Relaxed structures: GdNbO4

In GdNbO4, every O atom was replaced by S or Se. Each began in the structure of GdNbO4, and the atoms and the lattice relaxed within its symmetry.

GdNbO4 (C2/c), spin-polarized, relaxed in PBEsol (VASP):
{"group": "C2/c", "cell": {"a": 7.051, "b": 11.025, "c": 5.082, "beta": 130.97}, "sites": [["Gd", "4e", 0, 0.1298, 0.75], ["Nb", "4e", 0, 0.3965, 0.25], ["O", "8f", 0.1558, 0.2905, 0.16], ["O", "8f", 0.2428, 0.4687, 0.7046]]}
